Relaxed structures: ZnSnAsSb

In ZnSnAsSb, one Sn atom in 8 was replaced by Al or In. All runs used one cell of 32 atoms, in which the atoms and the lattice relaxed.

ZnSnAsSb (I212121), relaxed in N12 (VASP):
{"group": "I2_12_12_1", "cell": {"a": 6.071, "b": 6.078, "c": 12.184}, "sites": [["As", "4b", 0.25, 0.4827, 0.5], ["Sb", "4a", 0.218, 0, 0.25], ["Sn", "4c", 0, 0.25, 0.8808], ["Zn", "4c", 0, 0.25, 0.3877]]}

ZnSnAsSb (I212121), relaxed in r2SCAN+D3(BJ) (our DFT code):
{"group": "I2_12_12_1", "cell": {"a": 6.059, "b": 6.068, "c": 12.138}, "sites": [["As", "4b", 0.25, 0.4816, 0.5], ["Sb", "4a", 0.2179, 0, 0.25], ["Sn", "4c", 0, 0.25, 0.8809], ["Zn", "4c", 0, 0.25, 0.3873]]}

ZnSnAsSb (I212121), relaxed in HSE06 (our DFT code):
{"group": "I2_12_12_1", "cell": {"a": 6.086, "b": 6.125, "c": 12.228}, "sites": [["As", "4b", 0.25, 0.4863, 0.5], ["Sb", "4a", 0.2214, 0, 0.25], ["Sn", "4c", 0, 0.25, 0.8806], ["Zn", "4c", 0, 0.25, 0.3868]]}

Al substituting for Sn in ZnSnAsSb (I212121), 1 in 8, relaxed in r2SCAN (our DFT code):
32
Lattice="6.0388 6.0415 0 -6.0452 6.0479 0 -0.0032 6.0447 12.2263" pbc="T T T"
Sb -4.45 5.946 0.088
Sb -1.599 9.169 0.088
Sn 3.017 7.554 1.606
Zn -0.006 10.578 1.61
Zn -0.002 4.533 1.722
Al -3.025 7.557 1.658
As 1.464 2.966 2.966
As -1.469 6.101 2.966
As 1.377 9.073 3.049
As -1.388 12.083 3.049
Zn -0.035 7.52 4.392
Zn 0.024 13.636 4.392
Sn -3.041 10.552 4.472
Sn 3.03 10.604 4.472
Sb 1.506 6.235 6.089
Sb -1.513 8.867 6.108
Sb 4.528 8.874 6.089
Sb 1.502 12.289 6.108
Sn -0.002 4.533 7.716
Sn -0.006 10.578 7.725
Zn -3.025 7.557 7.808
Zn 3.017 7.554 7.78
As -4.429 9.072 9.189
As 1.63 9.067 9.179
As -1.641 12.089 9.179
As 4.417 12.084 9.189
Zn -3.07 10.606 10.587
Zn 3.059 10.55 10.587
Sn 0.024 7.536 10.655
Sn -0.036 13.621 10.655
Sb -1.51 9.272 12.225
Sb 1.499 11.885 12.225

Al substituting for Sn in ZnSnAsSb (I212121), 1 in 8, relaxed in PBEsol (our DFT code):
32
Lattice="6.0089 6.0099 0 -6.0149 6.016 0 -0.003 6.013 12.1709" pbc="T T T"
Sb -4.426 5.901 0.091
Sb -1.594 9.134 0.091
Al -3.01 7.518 1.648
Sn 3.002 7.515 1.595
Zn -0.005 10.523 1.605
Zn -0.002 4.51 1.721
As 1.448 2.952 2.951
As -1.453 6.067 2.951
As 1.356 9.027 3.034
As -1.367 12.019 3.034
Zn -0.033 7.479 4.364
Zn 0.022 13.566 4.364
Sn -3.024 10.5 4.457
Sn 3.014 10.546 4.457
Sb 1.5 6.223 6.062
Sb -1.504 8.802 6.078
Sb 4.504 8.807 6.062
Sb 1.494 12.244 6.078
Sn -0.002 4.51 7.674
Sn -0.005 10.523 7.685
Zn -3.01 7.518 7.779
Zn 3.002 7.515 7.756
As -4.397 9.023 9.146
As 1.633 9.022 9.14
As -1.644 12.023 9.14
As 4.386 12.022 9.146
Zn -3.058 10.55 10.532
Zn 3.048 10.496 10.532
Sn 0.024 7.498 10.612
Sn -0.035 13.547 10.612
Sb -1.503 9.243 12.169
Sb 1.492 11.802 12.169

Al substituting for Sn in ZnSnAsSb (I212121), 1 in 8, relaxed in N12 (VASP):
32
Lattice="6.0166 6.0133 0 -6.0227 6.0194 0 -0.0031 6.0163 12.1938" pbc="T T T"
Sb -4.424 5.924 0.097
Sb -1.604 9.12 0.097
Sn 3.006 7.519 1.598
Zn -0.005 10.529 1.605
Zn -0.002 4.512 1.723
Al -3.014 7.522 1.659
As 1.47 2.951 2.952
As -1.475 6.074 2.952
As 1.374 9.031 3.038
As -1.385 12.027 3.038
Zn -0.038 7.485 4.37
Zn 0.027 13.573 4.37
Sn -3.026 10.503 4.461
Sn 3.016 10.554 4.461
Sb 1.5 6.211 6.069
Sb -1.509 8.817 6.092
Sb 4.512 8.826 6.069
Sb 1.498 12.24 6.092
Sn -0.002 4.512 7.691
Sn -0.005 10.529 7.699
Zn -3.014 7.522 7.803
Zn 3.006 7.519 7.765
As -4.423 9.03 9.169
As 1.621 9.027 9.154
As -1.632 12.03 9.154
As 4.412 12.027 9.169
Sn 0.03 7.504 10.631
Zn 3.051 10.499 10.554
Zn -3.062 10.558 10.554
Sn -0.04 13.553 10.631
Sb -1.504 9.235 12.192
Sb 1.493 11.822 12.192

Al substituting for Sn in ZnSnAsSb (I212121), 1 in 8, relaxed in r2SCAN+D3(BJ) (our DFT code):
32
Lattice="6.0049 6.0073 0 -6.0104 6.0128 0 -0.0027 6.0101 12.1606" pbc="T T T"
Sb -4.423 5.909 0.09
Sb -1.591 9.119 0.09
Al -3.007 7.514 1.65
Sn 3 7.511 1.596
Zn -0.005 10.518 1.602
Zn -0.002 4.508 1.716
As 1.455 2.949 2.949
As -1.459 6.066 2.949
As 1.367 9.022 3.032
As -1.376 12.014 3.032
Zn -0.034 7.477 4.366
Sn -3.023 10.491 4.448
Sn 3.013 10.544 4.448
Zn 0.024 13.558 4.366
Sb 1.498 6.204 6.056
Sb -1.504 8.811 6.075
Sb 4.502 8.819 6.056
Sb 1.494 12.224 6.075
Sn -0.002 4.508 7.673
Zn 3 7.511 7.741
Sn -0.005 10.518 7.682
Zn -3.007 7.514 7.77
As -4.402 9.02 9.14
As 1.624 9.016 9.13
As -1.633 12.019 9.13
As 4.392 12.016 9.14
Zn -3.053 10.545 10.526
Zn 3.044 10.49 10.526
Sn 0.026 7.493 10.599
Sn -0.035 13.542 10.599
Sb -1.501 9.224 12.158
Sb 1.491 11.811 12.158

In substituting for Sn in ZnSnAsSb (I212121), 1 in 8, relaxed in r2SCAN (our DFT code):
32
Lattice="6.0496 6.0489 0 -6.079 6.0787 0 -0.0147 6.0638 12.2943" pbc="T T T"
Sb -1.518 3.238 0.005
Sb 1.496 5.857 0.005
Sn 3.014 7.572 1.606
Zn -0.011 4.548 1.728
In -3.051 7.587 1.654
Zn -0.026 10.612 1.668
As 1.389 3.036 3.073
As -1.411 6.06 3.073
As 1.38 9.091 3.068
As -1.432 12.132 3.068
Zn -0.012 7.551 4.455
Sn -3.085 10.624 4.526
Sn 3.033 10.599 4.526
Zn -0.04 13.673 4.455
Sb -1.531 8.916 6.119
Sb 1.48 12.307 6.119
Sb 1.516 6.27 6.171
Sb 4.511 8.875 6.171
Sn -0.011 4.548 7.759
Zn -3.051 7.587 7.788
Sn -0.026 10.612 7.762
Zn 3.014 7.572 7.882
As -4.445 9.09 9.192
As 1.603 9.102 9.242
As -1.655 12.121 9.242
As 4.394 12.133 9.192
Zn -3.085 10.599 10.612
Zn 3.033 10.624 10.612
Sn -0.028 7.567 10.69
Sn -0.023 13.656 10.69
Sb -4.563 11.959 12.278
Sb -1.568 15.343 12.278

In substituting for Sn in ZnSnAsSb (I212121), 1 in 8, relaxed in PBEsol (our DFT code):
32
Lattice="6.0141 6.0128 0 -6.0513 6.0503 0 -0.0186 6.0315 12.2514" pbc="T T T"
Sb -1.512 3.241 0.005
Sb 1.484 5.807 0.005
In -3.04 7.549 1.645
Sn 2.993 7.53 1.598
Zn -0.014 4.524 1.728
Zn -0.033 10.555 1.675
As 1.372 3.015 3.057
As -1.4 6.032 3.057
As 1.356 9.041 3.057
As -1.421 12.069 3.057
Zn -0.013 7.51 4.433
Zn -0.052 13.601 4.433
Sn 3.01 10.54 4.514
Sn -3.075 10.57 4.514
Sb 1.507 6.254 6.15
Sb 4.48 8.806 6.15
Sb -1.526 8.854 6.094
Sb 1.461 12.257 6.094
Sn -0.014 4.524 7.729
Sn -0.033 10.555 7.734
Zn -3.04 7.549 7.763
Zn 2.993 7.53 7.868
As -4.417 9.042 9.156
As 1.601 9.054 9.213
As -1.666 12.056 9.213
As 4.352 12.068 9.156
Zn -3.077 10.541 10.569
Zn 3.012 10.569 10.569
Sn -0.035 7.528 10.657
Sn -0.03 13.583 10.657
Sb -4.547 11.882 12.236
Sb -1.57 15.279 12.236

In substituting for Sn in ZnSnAsSb (I212121), 1 in 8, relaxed in N12 (VASP):
32
Lattice="6.0215 6.0146 0 -6.0624 6.0558 0 -0.0205 6.0352 12.289" pbc="T T T"
Sb -1.513 3.232 0.005
Sb 1.482 5.821 0.005
Sn 2.995 7.534 1.602
Zn -0.015 4.526 1.738
In -3.047 7.554 1.655
Zn -0.036 10.562 1.692
As 1.392 3.022 3.07
As -1.422 6.031 3.07
As 1.372 9.042 3.068
As -1.444 12.082 3.068
Zn -0.019 7.508 4.447
Zn -0.052 13.615 4.447
Sn 3.007 10.545 4.529
Sn -3.079 10.578 4.529
Sb -1.531 8.871 6.114
Sb 1.459 12.252 6.114
Sb 1.508 6.244 6.168
Sb 4.483 8.824 6.168
Sn -0.015 4.526 7.754
Zn -3.047 7.554 7.787
Sn -0.036 10.562 7.759
Zn 2.995 7.534 7.891
As -4.444 9.049 9.183
As 1.585 9.06 9.239
As -1.656 12.063 9.239
As 4.373 12.075 9.183
Zn -3.085 10.546 10.598
Zn 3.013 10.577 10.598
Sn -0.038 7.534 10.685
Sn -0.034 13.589 10.685
Sb -4.561 11.9 12.267
Sb -1.573 15.279 12.267

In substituting for Sn in ZnSnAsSb (I212121), 1 in 8, relaxed in r2SCAN+D3(BJ) (our DFT code):
32
Lattice="6.0155 6.0147 0 -6.0442 6.0438 0 -0.0144 6.0292 12.2283" pbc="T T T"
Sb -1.509 3.225 0.005
Sb 1.488 5.819 0.005
In -3.033 7.544 1.644
Sn 2.997 7.529 1.597
Zn -0.011 4.522 1.719
Zn -0.025 10.551 1.662
As 1.379 3.018 3.056
As -1.4 6.026 3.056
As 1.371 9.039 3.052
As -1.421 12.063 3.052
Zn -0.01 7.508 4.429
Zn -0.04 13.594 4.429
Sn 3.017 10.539 4.502
Sn -3.067 10.564 4.502
Sb 1.509 6.239 6.139
Sb 4.485 8.819 6.139
Sb -1.522 8.862 6.085
Sb 1.471 12.241 6.085
Sn -0.011 4.522 7.716
Zn -3.033 7.544 7.747
Sn -0.025 10.551 7.72
Zn 2.997 7.529 7.845
As -4.418 9.037 9.141
As 4.368 12.065 9.141
As 1.596 9.051 9.193
As -1.646 12.051 9.193
Sn -0.028 7.523 10.634
Zn -3.067 10.538 10.552
Zn 3.017 10.564 10.552
Sn -0.022 13.579 10.634
Sb -4.535 11.886 12.214
Sb -1.559 15.26 12.214

In substituting for Sn in ZnSnAsSb (I212121), 1 in 8, relaxed in HSE06 (our DFT code):
32
Lattice="6.0526 6.0488 0 -6.0875 6.0839 0 -0.0174 6.0664 12.3648" pbc="T T T"
Sb -1.519 3.222 0.004
Sb 1.493 5.878 0.004
Sn 3.013 7.574 1.614
Zn -0.013 4.55 1.736
In -3.057 7.592 1.676
Zn -0.03 10.616 1.694
As 1.406 3.04 3.097
As -1.432 6.06 3.097
As 1.403 9.092 3.089
As -1.464 12.14 3.089
Zn -0.013 7.553 4.486
Zn -0.048 13.679 4.486
Sn -3.094 10.632 4.558
Sn 3.033 10.601 4.558
Sb 1.518 6.256 6.209
Sb -1.537 8.939 6.153
Sb 4.509 8.892 6.209
Sb 1.476 12.293 6.153
Sn -0.013 4.55 7.799
Zn -3.057 7.592 7.826
Sn -0.03 10.616 7.801
Zn 3.013 7.574 7.93
As -4.474 9.096 9.239
As 4.413 12.136 9.239
As 1.577 9.108 9.293
As -1.638 12.125 9.293
Sn -0.036 7.572 10.745
Zn -3.089 10.6 10.67
Zn 3.028 10.632 10.67
Sn -0.025 13.66 10.745
Sb -4.576 11.981 12.337
Sb -1.573 15.335 12.337
